Relaxed structures: GdSF

In GdSF, one S atom in 8 was replaced by Cl, As or Bi. All runs used one cell of 24 atoms, in which the atoms and the lattice relaxed.

GdSF (P4/nmm), spin-polarized, relaxed in PBE0:
{"group": "P4/nmm", "origin": 2, "cell": {"a": 3.835, "c": 6.869}, "sites": [["F", "2a", 0.25, 0.75, 0], ["Gd", "2c", 0.25, 0.25, 0.2294], ["S", "2c", 0.25, 0.25, 0.6456]]}

GdSF (P4/nmm), spin-polarized, relaxed in HSE06:
{"group": "P4/nmm", "origin": 2, "cell": {"a": 3.835, "c": 6.873}, "sites": [["F", "2a", 0.25, 0.75, 0], ["Gd", "2c", 0.25, 0.25, 0.2295], ["S", "2c", 0.25, 0.25, 0.6453]]}

Cl substituting for S in GdSF (P4/nmm), 1 in 8, spin-polarized, relaxed in PBEsol:
{"group": "I4mm", "cell": {"a": 7.604, "c": 13.625}, "sites": [["Cl", "2a", 0, 0, 0.3232], ["F", "8d", 0, 0.2466, 0.4975], ["F", "8d", 0, 0.2488, 0.9998], ["Gd", "2a", 0, 0, 0.1108], ["Gd", "2a", 0, 0, 0.6157], ["Gd", "4b", 0, 0.5, 0.1166], ["Gd", "8c", 0.2453, 0.2453, 0.8863], ["S", "2a", 0, 0, 0.8227], ["S", "4b", 0, 0.5, 0.3231], ["S", "8c", 0.2481, 0.2481, 0.1784]]}

Cl substituting for S in GdSF (P4/nmm), 1 in 8, spin-polarized, relaxed in r2SCAN:
{"group": "I4mm", "cell": {"a": 7.671, "c": 13.752}, "sites": [["Cl", "2a", 0, 0, 0.3247], ["F", "8d", 0, 0.2464, 0.4977], ["F", "8d", 0, 0.2485, 0.9998], ["Gd", "2a", 0, 0, 0.1105], ["Gd", "2a", 0, 0, 0.6157], ["Gd", "4b", 0, 0.5, 0.117], ["Gd", "8c", 0.245, 0.245, 0.8858], ["S", "2a", 0, 0, 0.8236], ["S", "4b", 0, 0.5, 0.3243], ["S", "8c", 0.2478, 0.2478, 0.1775]]}

As substituting for S in GdSF (P4/nmm), 1 in 8, spin-polarized, relaxed in PBEsol:
{"group": "I4mm", "cell": {"a": 7.601, "c": 13.731}, "sites": [["As", "2a", 0, 0, 0.3207], ["F", "8d", 0, 0.2502, 0.5023], ["F", "8d", 0, 0.2508, 0.9996], ["Gd", "2a", 0, 0, 0.106], ["Gd", "2a", 0, 0, 0.614], ["Gd", "4b", 0, 0.5, 0.1155], ["Gd", "8c", 0.2476, 0.2476, 0.8856], ["S", "2a", 0, 0, 0.8206], ["S", "4b", 0, 0.5, 0.3222], ["S", "8c", 0.2475, 0.2475, 0.1784]]}

As substituting for S in GdSF (P4/nmm), 1 in 8, spin-polarized, relaxed in r2SCAN:
{"group": "I4mm", "cell": {"a": 7.696, "c": 13.845}, "sites": [["As", "2a", 0, 0, 0.3266], ["F", "8d", 0, 0.2498, 0.9992], ["F", "8d", 0, 0.2498, 0.5025], ["Gd", "2a", 0, 0, 0.1046], ["Gd", "2a", 0, 0, 0.6141], ["Gd", "4b", 0, 0.5, 0.1157], ["Gd", "8c", 0.2473, 0.2473, 0.8854], ["S", "2a", 0, 0, 0.821], ["S", "4b", 0, 0.5, 0.3238], ["S", "8c", 0.2468, 0.2468, 0.1766]]}

Bi substituting for S in GdSF (P4/nmm), 1 in 8, spin-polarized, relaxed in PBEsol:
{"group": "I4mm", "cell": {"a": 7.664, "c": 13.895}, "sites": [["Bi", "2a", 0, 0, 0.3128], ["F", "8d", 0, 0.2511, 0.9994], ["F", "8d", 0, 0.2525, 0.5033], ["Gd", "2a", 0, 0, 0.0977], ["Gd", "2a", 0, 0, 0.6109], ["Gd", "4b", 0, 0.5, 0.1185], ["Gd", "8c", 0.2417, 0.2417, 0.8876], ["S", "2a", 0, 0, 0.8205], ["S", "4b", 0, 0.5, 0.3238], ["S", "8c", 0.2486, 0.2486, 0.178]]}

Bi substituting for S in GdSF (P4/nmm), 1 in 8, spin-polarized, relaxed in r2SCAN:
{"group": "I4mm", "cell": {"a": 7.768, "c": 13.973}, "sites": [["Bi", "2a", 0, 0, 0.3224], ["F", "8d", 0, 0.2484, 0.999], ["F", "8d", 0, 0.252, 0.5037], ["Gd", "2a", 0, 0, 0.0993], ["Gd", "2a", 0, 0, 0.6108], ["Gd", "4b", 0, 0.5, 0.1181], ["Gd", "8c", 0.2409, 0.2409, 0.8868], ["S", "2a", 0, 0, 0.8197], ["S", "4b", 0, 0.5, 0.3253], ["S", "8c", 0.2478, 0.2478, 0.1757]]}
